Crystal record: C14H12F4Br2N2 (P21/c)

C14H12F4Br2N2 was modelled from C14H12F4I2N2 (P21/c) by replacing I by Br. The last HSE06+D3 run on this cell left a force of 0.07 eV/Å, so it isn't at rest in the electronic state that this run found. Relaxed with rVV10 (VASP) in place of rVV10 (our DFT code), this cell has proportions that differ by 3%, so its geometry is uncertain.

Method
Structure relaxed by HSE06+D3 in the program VASP. Also run on that structure: G0W0@r2SCAN (VASP).

Computing times, on virtual CPUs of a shared AMD EPYC server
Method | k-points | One run
HSE06+D3 (VASP) | 2×3×2 | not given
r2SCAN+D3(BJ) (our DFT code) | 2×4×2 | 60 s on 4 CPUs
r2SCAN-L (VASP) | 2×4×2 | not given
r2SCAN+D4 (VASP) | 2×4×2 | not given
G0W0@r2SCAN (VASP) | 1×2×1 | not given
One run is the wall time to compute the 68-atom cell from scratch, at fixed geometry with those k-points, plus any analysis of its bands, orbitals and charges, which differs between methods. Semilocal runs correct the energies, forces and stresses of HSE06+D3 (VASP) for a coarse k-mesh, and a single run's time leaves them out.

The G0W0@r2SCAN gap is rough, as its basis and k-mesh aren't fully converged. HSE06+D3 (VASP): In tests on layered crystals, this functional mostly had a layer's own lattice within 1%, but put the layers 2 to 3% too far apart. The HSE06+D3 k-mesh is coarse, which can put its gap about 0.05 eV off.

Properties
Method | Band gap (eV) | Volume per atom (Å³)
HSE06+D3 | 4.63 | 11.28
G0W0@r2SCAN | 6.11 | n/a

In HSE06+D3 the gap is nearly direct; the valence edge is mainly C p. In VASP, rVV10 gives a volume per atom of 10.60 Å³ (while in our DFT code it gives 10.87 Å³). Local-orbital LDA in the program CP2K disagrees on the volume per atom, giving 10.09 Å³. The hybrid revM06 in the program VASP has no result, as it failed a test of convergence.

Stability
At 0 K, rVV10 in our DFT code finds no imaginary vibration at the zone centre.

Structure
The crystal is monoclinic, P21/c (No. 14), with a = 10.754 Å, b = 5.498 Å, c = 13.379 Å, β = 104.2°. Its sites are H 4e (0.2730, 0.783, 0.1567), 4e (0.1884, 0.913, 0.2413), 4e (0.2777, 0.100, 0.1799), 4e (0.0402, 0.982, 0.3574), 4e (0.1269, 0.431, 0.1738), 4e (0.0304, 0.260, 0.2360); C 4e (0.4083, 0.316, 0.4964), 4e (0.4065, 0.460, 0.4111), 4e (0.5034, 0.141, 0.0854), 4e (0.1028, 0.971, 0.0801), 4e (0.0149, 0.160, 0.0779), 4e (0.2165, 0.939, 0.1690), 4e (0.0336, 0.343, 0.1625); N 4e (0.0865, 0.815, 0.0018); F 4e (0.3158, 0.428, 0.3240), 4e (0.5103, 0.277, 0.1694); Br 4e (0.2872, 0.071, 0.4924).